Cubic Gd3Fe3Pb4 from first principles

The starting structure is that of Pr3Ni3Bi4 (I-43d), with Pr replaced by Gd, Ni replaced by Fe, and Bi replaced by Pb.

VASP relaxed the atoms and the lattice in PBE+U, with PBE PAW potentials (Fe_pv, Gd, Pb_d), a 520 eV cutoff, Gaussian smearing of 0.1 eV, U = 6 eV on Gd f and 4×4×4 k-points along the computed cell's own vectors. The spins are collinear and spin–orbit coupling is left out, so no moment has an orbital part. An atom's moment is the part within a sphere round it, so the atoms' moments needn't add up to the cell's. In a test, such moments on V to Ni lay typically 0.2 to 0.4 μB from measured ordered moments.

Computing times, on virtual CPUs of a shared server
Method | k-points | Work | Runs | Total CPU time
PBE+U (VASP) | 4×4×4 | 1 cell of 20 atoms, relaxed | 5 | 15 h
A total includes any relaxation, mostly from another method's geometry, and further runs for band edges, spin states, other properties or references, whose cells and meshes can differ.

The PBE+U formation energy is against the pure elements, each relaxed by the same method, and has no fitted corrections. In a test on known compounds, such values lay typically 0.05 eV per atom from measured enthalpies, and over 0.18 in one case of ten.

The crystal is cubic, I-43d (No. 220), with a = 9.934 Å. These and the sites are of the conventional cell, and the computed one has 20 atoms.

Element | Site | Position | Spin moment in PBE+U (μB)
Fe | 12b | 0, 1/4, 0.8750 | −2.31
Gd | 12a | 0, 1/4, 0.3750 | 7.00
Pb | 16c | 0.0734, 0.0734, 0.0734 | 0.02

Property | Method and value
Net spin moment of the 20-atom cell | PBE+U gives 30.30 μB
Formation energy | PBE+U gives 0.038 eV/atom
Volume | PBE+U gives 24.51 Å³ per atom

In PBE+U the state given has antiparallel spins that don't cancel, and no gap or one of under 0.1 eV. Its spins started with sizes of 3 μB on Fe and 7 μB on Gd. The crystal was first relaxed from a start with the spin of Gd opposed to those of the 3d metals, and two other patterns of signs were then tried at that geometry. Both ended with much the same moments as the first. An order that wasn't tried may lie lower. The relaxation kept the symmetry of the atoms and their starting spins. Any distortions of under 0.02 Å were then averaged out.

As the formation energy is positive, the crystal is unstable against its elements in this method.